Trigonal TiRhAl from first principles

TiRhAl was derived from TiCuAl (P3m1; itself made from Al by substitution) by replacing Cu by Rh.

PBE: plane-wave DFT, gave the structure
MACE-MPA-0: machine-learned potential, relaxed for itself

Computing times, on virtual CPUs of a shared Intel Xeon (Granite Rapids) server
Method | k-points | One run
PBE | 14×14×5 | 17 s on 1 CPU
MACE-MPA-0 | n/a | under 1 s on 1 CPU
One run is the wall time to compute the 3-atom cell from scratch, at fixed geometry with those k-points, plus any analysis of its bands, orbitals and charges, which differs between methods.

The density of states is a broadened average over interpolated bands, and can be 20% or more from the value at the Fermi level itself. The Fermi velocity is from interpolated bands, which at times puts it 10 to 20% too low.

The crystal is trigonal (P3m1). Its primitive cell in JSON:
{"lattice_angstrom": [[2.8995, 0.0, 0.0], [-1.4497, 2.511, 0.0], [0.0, 0.0, 6.3542]], "species": ["Al", "Ti", "Rh"], "fractional": [[0.3333, 0.6667, 0.653], [0.0, 0.0, 0.0135], [0.6667, 0.3333, 0.3335]]}

Property | PBE | MACE-MPA-0
Formation energy (eV/atom) | −0.462 | −0.490
Volume per atom (Å³) | 15.42 | 15.14
Bulk modulus (GPa) | 135 | 100
Density of states at E_F (states/eV per atom) | 0.95 | n/a
Shear modulus (GPa) | 44 | 31
Debye temperature from elasticity (K) | 355 | 295
Highest phonon at Γ (cm⁻¹) | 320 | 274
Mean Fermi velocity (10⁵ m/s) | 2.3 | n/a

It has no band gap in PBE, and the states at the Fermi level are mainly Ti d and Rh d.

At 0 K, PBE finds no imaginary vibration at the zone centre.